Relaxed structures: Ga2Al2As3Sb

In Ga2Al2As3Sb, every Al atom was replaced by B or In. Each began in the structure of Ga2Al2As3Sb, and the atoms and the lattice relaxed within its symmetry.

Ga2Al2As3Sb (P3m1), relaxed in r2SCAN (our DFT code):
{"group": "P3m1", "cell": {"a": 4.083, "c": 13.456}, "sites": [["Al", "1b", "1/3", "2/3", 0.5035], ["Al", "1c", "2/3", "1/3", 0.7463], ["As", "1b", "1/3", "2/3", 0.6874], ["As", "1c", "2/3", "1/3", 0.4451], ["As", "1c", "2/3", "1/3", 0.9302], ["Ga", "1b", "1/3", "2/3", 0.9901], ["Ga", "1c", "2/3", "1/3", 0.2624], ["Sb", "1b", "1/3", "2/3", 0.187]]}

Ga2Al2As3Sb (P3m1), relaxed in PBEsol (our DFT code):
{"group": "P3m1", "cell": {"a": 4.077, "c": 13.425}, "sites": [["Al", "1b", "1/3", "2/3", 0.5035], ["Al", "1c", "2/3", "1/3", 0.7463], ["As", "1b", "1/3", "2/3", 0.6875], ["As", "1c", "2/3", "1/3", 0.4451], ["As", "1c", "2/3", "1/3", 0.9306], ["Ga", "1b", "1/3", "2/3", 0.9898], ["Ga", "1c", "2/3", "1/3", 0.2624], ["Sb", "1b", "1/3", "2/3", 0.1868]]}

Ga2Al2As3Sb (P3m1), relaxed in AM05 (VASP):
{"group": "P3m1", "cell": {"a": 4.088, "c": 13.45}, "sites": [["Al", "1b", "1/3", "2/3", 0.5034], ["Al", "1c", "2/3", "1/3", 0.7463], ["As", "1b", "1/3", "2/3", 0.6875], ["As", "1c", "2/3", "1/3", 0.445], ["As", "1c", "2/3", "1/3", 0.9306], ["Ga", "1b", "1/3", "2/3", 0.9898], ["Ga", "1c", "2/3", "1/3", 0.2623], ["Sb", "1b", "1/3", "2/3", 0.187]]}

Ga2Al2As3Sb (P3m1), relaxed in rSCAN (GPAW):
{"group": "P3m1", "cell": {"a": 4.084, "c": 13.461}, "sites": [["Al", "1b", "1/3", "2/3", 0.5037], ["Al", "1c", "2/3", "1/3", 0.7463], ["As", "1b", "1/3", "2/3", 0.6874], ["As", "1c", "2/3", "1/3", 0.4453], ["As", "1c", "2/3", "1/3", 0.93], ["Ga", "1b", "1/3", "2/3", 0.9902], ["Ga", "1c", "2/3", "1/3", 0.262], ["Sb", "1b", "1/3", "2/3", 0.1869]]}

Ga2Al2As3Sb (P3m1), relaxed in HISS (our DFT code):
{"group": "P3m1", "cell": {"a": 4.066, "c": 13.391}, "sites": [["Al", "1b", "1/3", "2/3", 0.5034], ["Al", "1c", "2/3", "1/3", 0.7465], ["As", "1b", "1/3", "2/3", 0.6874], ["As", "1c", "2/3", "1/3", 0.4448], ["As", "1c", "2/3", "1/3", 0.9307], ["Ga", "1b", "1/3", "2/3", 0.9902], ["Ga", "1c", "2/3", "1/3", 0.262], ["Sb", "1b", "1/3", "2/3", 0.187]]}

Ga2Al2As3Sb (P3m1), relaxed in HSE06 (our DFT code):
{"group": "P3m1", "cell": {"a": 4.089, "c": 13.463}, "sites": [["Al", "1b", "1/3", "2/3", 0.5037], ["Al", "1c", "2/3", "1/3", 0.7462], ["As", "1b", "1/3", "2/3", 0.6875], ["As", "1c", "2/3", "1/3", 0.4454], ["As", "1c", "2/3", "1/3", 0.9301], ["Ga", "1b", "1/3", "2/3", 0.9898], ["Ga", "1c", "2/3", "1/3", 0.2623], ["Sb", "1b", "1/3", "2/3", 0.187]]}

Ga2Al2As3Sb (P3m1), relaxed in LDA (SIESTA):
{"group": "P3m1", "cell": {"a": 4.065, "c": 13.38}, "sites": [["Al", "1b", "1/3", "2/3", 0.5034], ["Al", "1c", "2/3", "1/3", 0.7463], ["As", "1b", "1/3", "2/3", 0.6875], ["As", "1c", "2/3", "1/3", 0.4452], ["As", "1c", "2/3", "1/3", 0.9305], ["Ga", "1b", "1/3", "2/3", 0.9901], ["Ga", "1c", "2/3", "1/3", 0.2621], ["Sb", "1b", "1/3", "2/3", 0.1868]]}

Ga2B2As3Sb (P3m1), relaxed in PBEsol (our DFT code):
{"group": "P3m1", "cell": {"a": 3.714, "c": 12.715}, "sites": [["As", "1b", "1/3", "2/3", 0.6855], ["As", "1c", "2/3", "1/3", 0.4732], ["As", "1c", "2/3", "1/3", 0.8991], ["B", "1b", "1/3", "2/3", 0.521], ["B", "1c", "2/3", "1/3", 0.735], ["Ga", "1b", "1/3", "2/3", 0.9752], ["Ga", "1c", "2/3", "1/3", 0.283], ["Sb", "1b", "1/3", "2/3", 0.1799]]}

Ga2B2As3Sb (P3m1), relaxed in AM05 (VASP):
{"group": "P3m1", "cell": {"a": 3.721, "c": 12.724}, "sites": [["As", "1b", "1/3", "2/3", 0.6855], ["As", "1c", "2/3", "1/3", 0.4728], ["As", "1c", "2/3", "1/3", 0.8995], ["B", "1b", "1/3", "2/3", 0.5209], ["B", "1c", "2/3", "1/3", 0.7352], ["Ga", "1b", "1/3", "2/3", 0.9753], ["Ga", "1c", "2/3", "1/3", 0.2825], ["Sb", "1b", "1/3", "2/3", 0.1803]]}

Ga2B2As3Sb (P3m1), relaxed in rSCAN (GPAW):
{"group": "P3m1", "cell": {"a": 3.747, "c": 12.741}, "sites": [["As", "1b", "1/3", "2/3", 0.6855], ["As", "1c", "2/3", "1/3", 0.4717], ["As", "1c", "2/3", "1/3", 0.9003], ["B", "1b", "1/3", "2/3", 0.5209], ["B", "1c", "2/3", "1/3", 0.736], ["Ga", "1b", "1/3", "2/3", 0.9758], ["Ga", "1c", "2/3", "1/3", 0.281], ["Sb", "1b", "1/3", "2/3", 0.1809]]}

Ga2B2As3Sb (P3m1), relaxed in HSE06 (our DFT code):
{"group": "P3m1", "cell": {"a": 3.734, "c": 12.732}, "sites": [["As", "1b", "1/3", "2/3", 0.6855], ["As", "1c", "2/3", "1/3", 0.4722], ["As", "1c", "2/3", "1/3", 0.8998], ["B", "1b", "1/3", "2/3", 0.5211], ["B", "1c", "2/3", "1/3", 0.7357], ["Ga", "1b", "1/3", "2/3", 0.9755], ["Ga", "1c", "2/3", "1/3", 0.2816], ["Sb", "1b", "1/3", "2/3", 0.1806]]}

Ga2In2As3Sb (P3m1), relaxed in r2SCAN (our DFT code):
{"group": "P3m1", "cell": {"a": 4.236, "c": 13.987}, "sites": [["As", "1b", "1/3", "2/3", 0.6865], ["As", "1c", "2/3", "1/3", 0.4308], ["As", "1c", "2/3", "1/3", 0.9436], ["Ga", "1b", "1/3", "2/3", 0.9971], ["Ga", "1c", "2/3", "1/3", 0.255], ["In", "1b", "1/3", "2/3", 0.4977], ["In", "1c", "2/3", "1/3", 0.7535], ["Sb", "1b", "1/3", "2/3", 0.1878]]}

Ga2In2As3Sb (P3m1), relaxed in PBEsol (our DFT code):
{"group": "P3m1", "cell": {"a": 4.223, "c": 13.934}, "sites": [["As", "1b", "1/3", "2/3", 0.6868], ["As", "1c", "2/3", "1/3", 0.431], ["As", "1c", "2/3", "1/3", 0.9438], ["Ga", "1b", "1/3", "2/3", 0.9964], ["Ga", "1c", "2/3", "1/3", 0.2549], ["In", "1b", "1/3", "2/3", 0.498], ["In", "1c", "2/3", "1/3", 0.7538], ["Sb", "1b", "1/3", "2/3", 0.1874]]}

Ga2In2As3Sb (P3m1), relaxed in AM05 (VASP):
{"group": "P3m1", "cell": {"a": 4.235, "c": 13.961}, "sites": [["As", "1b", "1/3", "2/3", 0.6868], ["As", "1c", "2/3", "1/3", 0.4311], ["As", "1c", "2/3", "1/3", 0.9437], ["Ga", "1b", "1/3", "2/3", 0.9965], ["Ga", "1c", "2/3", "1/3", 0.2549], ["In", "1b", "1/3", "2/3", 0.4978], ["In", "1c", "2/3", "1/3", 0.7536], ["Sb", "1b", "1/3", "2/3", 0.1876]]}

Ga2In2As3Sb (P3m1), relaxed in rSCAN (GPAW):
{"group": "P3m1", "cell": {"a": 4.233, "c": 13.974}, "sites": [["As", "1b", "1/3", "2/3", 0.6866], ["As", "1c", "2/3", "1/3", 0.4312], ["As", "1c", "2/3", "1/3", 0.9433], ["Ga", "1b", "1/3", "2/3", 0.9971], ["Ga", "1c", "2/3", "1/3", 0.2547], ["In", "1b", "1/3", "2/3", 0.4979], ["In", "1c", "2/3", "1/3", 0.7534], ["Sb", "1b", "1/3", "2/3", 0.1877]]}

Ga2In2As3Sb (P3m1), relaxed in HISS (our DFT code):
{"group": "P3m1", "cell": {"a": 4.209, "c": 13.887}, "sites": [["As", "1b", "1/3", "2/3", 0.6866], ["As", "1c", "2/3", "1/3", 0.4313], ["As", "1c", "2/3", "1/3", 0.9433], ["Ga", "1b", "1/3", "2/3", 0.997], ["Ga", "1c", "2/3", "1/3", 0.2549], ["In", "1b", "1/3", "2/3", 0.4978], ["In", "1c", "2/3", "1/3", 0.7533], ["Sb", "1b", "1/3", "2/3", 0.1878]]}

Ga2In2As3Sb (P3m1), relaxed in HSE06 (our DFT code):
{"group": "P3m1", "cell": {"a": 4.241, "c": 13.984}, "sites": [["As", "1b", "1/3", "2/3", 0.6867], ["As", "1c", "2/3", "1/3", 0.4313], ["As", "1c", "2/3", "1/3", 0.9433], ["Ga", "1b", "1/3", "2/3", 0.9969], ["Ga", "1c", "2/3", "1/3", 0.255], ["In", "1b", "1/3", "2/3", 0.4978], ["In", "1c", "2/3", "1/3", 0.7533], ["Sb", "1b", "1/3", "2/3", 0.1878]]}

Ga2In2As3Sb (P3m1), relaxed in LDA (SIESTA):
{"group": "P3m1", "cell": {"a": 4.207, "c": 13.873}, "sites": [["As", "1b", "1/3", "2/3", 0.6869], ["As", "1c", "2/3", "1/3", 0.4311], ["As", "1c", "2/3", "1/3", 0.9438], ["Ga", "1b", "1/3", "2/3", 0.9966], ["Ga", "1c", "2/3", "1/3", 0.2544], ["In", "1b", "1/3", "2/3", 0.4981], ["In", "1c", "2/3", "1/3", 0.7538], ["Sb", "1b", "1/3", "2/3", 0.1874]]}
